Magnetic moments of LiLa4VO8 (Cmmm)

The starting structure is that of LiLa4NiO8 (Cmmm), with Ni replaced by V.

Method
VASP relaxed the atoms and the lattice in PBE+U, with PBE PAW potentials (Li_sv, O, V_pv, La), a 520 eV cutoff, Gaussian smearing of 0.05 eV, U = 3.25 eV on V d and 4×4×2 k-points along the computed cell's own vectors. r2SCAN was run once at that geometry, with no U, from the same starting spins. The spins are collinear and spin–orbit coupling is left out, so no moment has an orbital part. An atom's moment is the part within a sphere round it, so the atoms' moments needn't add up to the cell's. In a test, such moments on V to Ni lay typically 0.2 to 0.4 μB from measured ordered moments. In a test, a search of spin orders like the one below ended with antiparallel spins for three in four known antiferromagnets, and with parallel ones for seven in eight ferromagnets.

Computing times, on virtual CPUs of a shared Intel Xeon server
Method | k-points | Work | Runs | Total CPU time
PBE+U (VASP) | 4×4×2 | 1 cell of 28 atoms, relaxed | 7 | 6.9 h
r2SCAN (VASP) | 4×4×2 | 1 cell of 28 atoms, fixed geometry | 1 | 2.5 h
A total includes any relaxation, mostly from another method's geometry, and further runs for band edges, spin states, other properties or references, whose cells and meshes can differ.

A machine-learned potential finds that the relaxed structure, once disturbed, distorts and gains about 12 meV per atom or more. The PBE+U formation energy is against the pure elements, each relaxed by the same method but with no U on V. It includes the fitted corrections of Wang et al. (2021) that the Materials Project uses: −0.687 eV for each O and −1.700 eV for each V. In a test on known compounds, such values lay typically 0.05 eV per atom from measured enthalpies, and over 0.18 in one case of ten. It doesn't show whether the crystal is stable against other compounds.

Results
Net spin moment of the 28-atom cell: PBE+U gives 0.00 μB, r2SCAN gives 0.00 μB
Formation energy: PBE+U gives −3.424 eV/atom
Volume: PBE+U gives 13.56 Å³ per atom

In PBE+U the state given has antiparallel spins that cancel, and a gap at the computed k-points. Its spins started with sizes of 3 μB on V. The cell was doubled to hold this order. The crystal was first relaxed from a start with parallel spins, and two other patterns of signs were then tried at that geometry. The lower lay 1 meV per atom of V below the first state, so it was relaxed in its turn and is the one given. The first had parallel spins, with a net moment of 4.00 μB for this cell. So small a difference leaves the true order open. The relaxation kept the symmetry of the atoms and their starting spins. Any distortions of under 0.02 Å were then averaged out.

Structure
The crystal is orthorhombic (Cmmm). Its 28-atom cell in fractional coordinates:
a, b, c = 5.461, 5.475, 12.693 Å; α, β, γ = 90°, 90°, 90°
Li 0.5 0 0
Li 0 0 0.5
O 0.5 0.5 0.3269
O 0.5 0 0.1845
O 0.5 0 0.8155
O 0.5 0.5 0.6731
O 0.7463 0.2513 0
O 0.2537 0.7487 0
O 0.2537 0.2513 0
O 0.7463 0.7487 0
O 0 0.5 0.8269
O 0 0 0.6845
O 0 0 0.3155
O 0 0.5 0.1731
O 0.2463 0.2513 0.5
O 0.7537 0.7487 0.5
O 0.7537 0.2513 0.5
O 0.2463 0.7487 0.5
V 0 0.5 0
V 0.5 0.5 0.5
La 0.5 0.5 0.1369
La 0.5 0.5 0.8631
La 0.5 0 0.3627
La 0.5 0 0.6373
La 0 0.5 0.6369
La 0 0.5 0.3631
La 0 0 0.8627
La 0 0 0.1373

Spin moments in μB, in the same order of atoms:
PBE+U: 0.00 0.00 0.00 0.00 0.00 0.00 0.00 0.00 0.00 0.00 0.00 0.00 0.00 0.00 0.00 0.00 0.00 0.00 1.79 −1.79 0.01 0.01 −0.01 −0.01 −0.01 −0.01 0.01 0.01
r2SCAN: 0.00 0.00 0.00 0.00 0.00 0.00 0.00 0.00 0.00 0.00 0.00 0.00 0.00 0.00 0.00 0.00 0.00 0.00 1.72 −1.72 0.02 0.02 −0.01 −0.01 −0.02 −0.02 0.01 0.01